Relaxed structures: PbO2

Biaxial strain was applied to PbO2 in the (110) plane. Positive strain is tensile. The atoms and the rest of the lattice relaxed, so that the only stress is the imposed one.

PbO2 (P42/mnm), relaxed in SG4 (VASP):
{"group": "P4_2/mnm", "cell": {"a": 5.002, "c": 3.41}, "sites": [["O", "4f", 0.1923, 0.8077, 0.5], ["Pb", "2a", 0, 0, 0]]}

PbO2 (P42/mnm), relaxed in r2SCAN+SOC (our DFT code):
{"group": "P4_2/mnm", "cell": {"a": 4.982, "c": 3.401}, "sites": [["O", "4f", 0.1927, 0.8073, 0.5], ["Pb", "2a", 0, 0, 0]]}

PbO2 (P42/mnm), relaxed in B3LYP (our DFT code):
{"group": "P4_2/mnm", "cell": {"a": 5.056, "c": 3.383}, "sites": [["O", "4f", 0.1918, 0.8082, 0.5], ["Pb", "2a", 0, 0, 0]]}

PbO2 (P42/mnm), +0.5% biaxial strain in the (110) plane, relaxed in r2SCAN (our DFT code):
{"group": "Cmmm", "cell": {"a": 7.036, "b": 7.086, "c": 3.422}, "sites": [["O", "4g", 0.1924, 0.5, 0], ["O", "4j", 0, 0.1926, 0.5], ["Pb", "2a", 0, 0, 0], ["Pb", "2c", 0, 0.5, 0.5]]}

PbO2 (P42/mnm), +0.5% biaxial strain in the (110) plane, relaxed in SG4 (VASP):
{"group": "Cmmm", "cell": {"a": 7.06, "b": 7.11, "c": 3.427}, "sites": [["O", "4g", 0.1919, 0.5, 0], ["O", "4j", 0, 0.1922, 0.5], ["Pb", "2a", 0, 0, 0], ["Pb", "2c", 0, 0.5, 0.5]]}

PbO2 (P42/mnm), +0.5% biaxial strain in the (110) plane, relaxed in r2SCAN+SOC (our DFT code):
{"group": "Cmmm", "cell": {"a": 7.032, "b": 7.081, "c": 3.418}, "sites": [["O", "4g", 0.1923, 0.5, 0], ["O", "4j", 0, 0.1926, 0.5], ["Pb", "2a", 0, 0, 0], ["Pb", "2c", 0, 0.5, 0.5]]}

PbO2 (P42/mnm), +0.5% biaxial strain in the (110) plane, relaxed in B3LYP (our DFT code):
{"group": "Cmmm", "cell": {"a": 7.137, "b": 7.184, "c": 3.401}, "sites": [["O", "4g", 0.192, 0.5, 0], ["O", "4j", 0, 0.1921, 0.5], ["Pb", "2a", 0, 0, 0], ["Pb", "2c", 0, 0.5, 0.5]]}

PbO2 (P42/mnm), +0.5% biaxial strain in the (110) plane, relaxed in HSE06 (our DFT code):
{"group": "Cmmm", "cell": {"a": 7.035, "b": 7.084, "c": 3.362}, "sites": [["O", "4g", 0.1917, 0.5, 0], ["O", "4j", 0, 0.1919, 0.5], ["Pb", "2a", 0, 0, 0], ["Pb", "2c", 0, 0.5, 0.5]]}

PbO2 (P42/mnm), +0.5% biaxial strain in the (110) plane, relaxed in LDA (CP2K):
{"group": "Cmmm", "cell": {"a": 6.893, "b": 6.939, "c": 3.359}, "sites": [["O", "4g", 0.1918, 0.5, 0], ["O", "4j", 0, 0.192, 0.5], ["Pb", "2a", 0, 0, 0], ["Pb", "2c", 0, 0.5, 0.5]]}

PbO2 (P42/mnm), +1% biaxial strain in the (110) plane, relaxed in r2SCAN (our DFT code):
{"group": "Cmmm", "cell": {"a": 7.022, "b": 7.121, "c": 3.439}, "sites": [["O", "4g", 0.1921, 0.5, 0], ["O", "4j", 0, 0.1926, 0.5], ["Pb", "2a", 0, 0, 0], ["Pb", "2c", 0, 0.5, 0.5]]}

PbO2 (P42/mnm), +1% biaxial strain in the (110) plane, relaxed in SG4 (VASP):
{"group": "Cmmm", "cell": {"a": 7.046, "b": 7.145, "c": 3.444}, "sites": [["O", "4g", 0.1916, 0.5, 0], ["O", "4j", 0, 0.192, 0.5], ["Pb", "2a", 0, 0, 0], ["Pb", "2c", 0, 0.5, 0.5]]}

PbO2 (P42/mnm), +1% biaxial strain in the (110) plane, relaxed in r2SCAN+SOC (our DFT code):
{"group": "Cmmm", "cell": {"a": 7.017, "b": 7.117, "c": 3.435}, "sites": [["O", "4g", 0.192, 0.5, 0], ["O", "4j", 0, 0.1925, 0.5], ["Pb", "2a", 0, 0, 0], ["Pb", "2c", 0, 0.5, 0.5]]}

PbO2 (P42/mnm), +1% biaxial strain in the (110) plane, relaxed in B3LYP (our DFT code):
{"group": "Cmmm", "cell": {"a": 7.124, "b": 7.22, "c": 3.418}, "sites": [["O", "4g", 0.1917, 0.5, 0], ["O", "4j", 0, 0.1919, 0.5], ["Pb", "2a", 0, 0, 0], ["Pb", "2c", 0, 0.5, 0.5]]}

PbO2 (P42/mnm), +1% biaxial strain in the (110) plane, relaxed in HSE06 (our DFT code):
{"group": "Cmmm", "cell": {"a": 7.021, "b": 7.119, "c": 3.378}, "sites": [["O", "4g", 0.1914, 0.5, 0], ["O", "4j", 0, 0.1917, 0.5], ["Pb", "2a", 0, 0, 0], ["Pb", "2c", 0, 0.5, 0.5]]}

PbO2 (P42/mnm), +1% biaxial strain in the (110) plane, relaxed in LDA (CP2K):
{"group": "Cmmm", "cell": {"a": 6.881, "b": 6.974, "c": 3.375}, "sites": [["O", "4g", 0.1915, 0.5, 0], ["O", "4j", 0, 0.1918, 0.5], ["Pb", "2a", 0, 0, 0], ["Pb", "2c", 0, 0.5, 0.5]]}

PbO2 (P42/mnm), +1.5% biaxial strain in the (110) plane, relaxed in r2SCAN (our DFT code):
{"group": "Cmmm", "cell": {"a": 7.007, "b": 7.156, "c": 3.456}, "sites": [["O", "4g", 0.1918, 0.5, 0], ["O", "4j", 0, 0.1925, 0.5], ["Pb", "2a", 0, 0, 0], ["Pb", "2c", 0, 0.5, 0.5]]}

PbO2 (P42/mnm), +1.5% biaxial strain in the (110) plane, relaxed in PBEsol (our DFT code):
{"group": "Cmmm", "cell": {"a": 7.026, "b": 7.174, "c": 3.461}, "sites": [["O", "4g", 0.1914, 0.5, 0], ["O", "4j", 0, 0.192, 0.5], ["Pb", "2a", 0, 0, 0], ["Pb", "2c", 0, 0.5, 0.5]]}

PbO2 (P42/mnm), +1.5% biaxial strain in the (110) plane, relaxed in SG4 (VASP):
{"group": "Cmmm", "cell": {"a": 7.032, "b": 7.18, "c": 3.461}, "sites": [["O", "4g", 0.1913, 0.5, 0], ["O", "4j", 0, 0.1919, 0.5], ["Pb", "2a", 0, 0, 0], ["Pb", "2c", 0, 0.5, 0.5]]}

PbO2 (P42/mnm), +1.5% biaxial strain in the (110) plane, relaxed in LDA (GPAW):
{"group": "Cmmm", "cell": {"a": 6.912, "b": 7.062, "c": 3.428}, "sites": [["O", "4g", 0.1916, 0.5, 0], ["O", "4j", 0, 0.1924, 0.5], ["Pb", "2a", 0, 0, 0], ["Pb", "2c", 0, 0.5, 0.5]]}

PbO2 (P42/mnm), +1.5% biaxial strain in the (110) plane, relaxed in r2SCAN+SOC (our DFT code):
{"group": "Cmmm", "cell": {"a": 7.003, "b": 7.152, "c": 3.452}, "sites": [["O", "4g", 0.1917, 0.5, 0], ["O", "4j", 0, 0.1924, 0.5], ["Pb", "2a", 0, 0, 0], ["Pb", "2c", 0, 0.5, 0.5]]}

PbO2 (P42/mnm), +1.5% biaxial strain in the (110) plane, relaxed in B3LYP (our DFT code):
{"group": "Cmmm", "cell": {"a": 7.111, "b": 7.255, "c": 3.435}, "sites": [["O", "4g", 0.1914, 0.5, 0], ["O", "4j", 0, 0.1917, 0.5], ["Pb", "2a", 0, 0, 0], ["Pb", "2c", 0, 0.5, 0.5]]}

PbO2 (P42/mnm), +1.5% biaxial strain in the (110) plane, relaxed in HSE06 (our DFT code):
{"group": "Cmmm", "cell": {"a": 7.008, "b": 7.154, "c": 3.395}, "sites": [["O", "4g", 0.1911, 0.5, 0], ["O", "4j", 0, 0.1916, 0.5], ["Pb", "2a", 0, 0, 0], ["Pb", "2c", 0, 0.5, 0.5]]}

PbO2 (P42/mnm), +1.5% biaxial strain in the (110) plane, other dimensions held, relaxed in r2SCAN (our DFT code):
{"group": "Cmmm", "cell": {"a": 7.05, "b": 7.156, "c": 3.456}, "sites": [["O", "4g", 0.1918, 0.5, 0], ["O", "4j", 0, 0.1922, 0.5], ["Pb", "2a", 0, 0, 0], ["Pb", "2c", 0, 0.5, 0.5]]}

PbO2 (P42/mnm), +1.5% biaxial strain in the (110) plane, other dimensions held, relaxed in PBEsol (our DFT code):
{"group": "Cmmm", "cell": {"a": 7.068, "b": 7.174, "c": 3.461}, "sites": [["O", "4g", 0.1914, 0.5, 0], ["O", "4j", 0, 0.1918, 0.5], ["Pb", "2a", 0, 0, 0], ["Pb", "2c", 0, 0.5, 0.5]]}

PbO2 (P42/mnm), +1.5% biaxial strain in the (110) plane, other dimensions held, relaxed in SG4 (VASP):
{"group": "Cmmm", "cell": {"a": 7.074, "b": 7.18, "c": 3.461}, "sites": [["O", "4g", 0.1913, 0.5, 0], ["O", "4j", 0, 0.1917, 0.5], ["Pb", "2a", 0, 0, 0], ["Pb", "2c", 0, 0.5, 0.5]]}

PbO2 (P42/mnm), +1.5% biaxial strain in the (110) plane, other dimensions held, relaxed in r2SCAN+SOC (our DFT code):
{"group": "Cmmm", "cell": {"a": 7.046, "b": 7.152, "c": 3.452}, "sites": [["O", "4g", 0.1917, 0.5, 0], ["O", "4j", 0, 0.1921, 0.5], ["Pb", "2a", 0, 0, 0], ["Pb", "2c", 0, 0.5, 0.5]]}

PbO2 (P42/mnm), +1.5% biaxial strain in the (110) plane, other dimensions held, relaxed in B3LYP (our DFT code):
{"group": "Cmmm", "cell": {"a": 7.148, "b": 7.255, "c": 3.435}, "sites": [["O", "4g", 0.1913, 0.5, 0], ["O", "4j", 0, 0.1915, 0.5], ["Pb", "2a", 0, 0, 0], ["Pb", "2c", 0, 0.5, 0.5]]}

PbO2 (P42/mnm), +1.5% biaxial strain in the (110) plane, other dimensions held, relaxed in HSE06 (our DFT code):
{"group": "Cmmm", "cell": {"a": 7.049, "b": 7.154, "c": 3.395}, "sites": [["O", "4g", 0.191, 0.5, 0], ["O", "4j", 0, 0.1913, 0.5], ["Pb", "2a", 0, 0, 0], ["Pb", "2c", 0, 0.5, 0.5]]}

PbO2 (P42/mnm), +1.5% biaxial strain in the (110) plane, other dimensions held, relaxed in LDA (CP2K):
{"group": "Cmmm", "cell": {"a": 6.905, "b": 7.008, "c": 3.392}, "sites": [["O", "4g", 0.1912, 0.5, 0], ["O", "4j", 0, 0.1916, 0.5], ["Pb", "2a", 0, 0, 0], ["Pb", "2c", 0, 0.5, 0.5]]}
